Trigonal Zr3W3Al2C4 from first principles

This crystal was modelled from Ti3W3Al2C4 (P-3m1; itself made from Ta3AlC2 by substitution) by replacing Ti by Zr.

Method
We optimised the atoms and lattice with plane-wave PBE, keeping the symmetry. For comparison we relaxed it with the machine-learned potential PET-OMat-S.

Computing times, on virtual CPUs of a shared Intel Xeon (Granite Rapids) server
Method | k-points | One run
PBE | 12×12×2 | 55 s on 1 CPU
PET-OMat-S | n/a | under 1 s on 1 CPU
One run is the wall time to compute the 12-atom cell from scratch, at fixed geometry with those k-points, plus any analysis of its bands, orbitals and charges, which differs between methods.

The density of states is a broadened average over interpolated bands, and can be 20% or more from the value at the Fermi level itself. The formation energy's elemental references include diamond-cubic C.

Structure
The crystal is trigonal (P-3m1). Its primitive cell in POSCAR format:
Zr3W3Al2C4
1.0
1.5746 0 2.7273
-3.1492 0 0
0 -19.3504 0
C Al Zr W
4 2 3 3
Direct
0.6667 0.3333 0.4257
0.6667 0.3333 0.0641
0.3333 0.6667 0.5743
0.3333 0.6667 0.9359
0 0 0.2557
0 0 0.7443
0.3333 0.6667 0.1319
0.6667 0.3333 0.8681
0 0 0.5
0.6667 0.3333 0.6341
0.3333 0.6667 0.3659
0 0 0

Properties
Property | PBE | PET-OMat-S
Formation energy (eV/atom) | −0.443 | −0.433
Volume per atom (Å³) | 13.85 | 13.96
Bulk modulus (GPa) | n/a | 180
Density of states within 0.4 eV of E_F (states/eV per atom) | 0.39 | n/a
Highest phonon at Γ (cm⁻¹) | 642 | 663

It has no band gap in PBE, and the states at the Fermi level are mainly W d and Zr d.

Stability
At 0 K, PBE finds no imaginary vibration at the zone centre.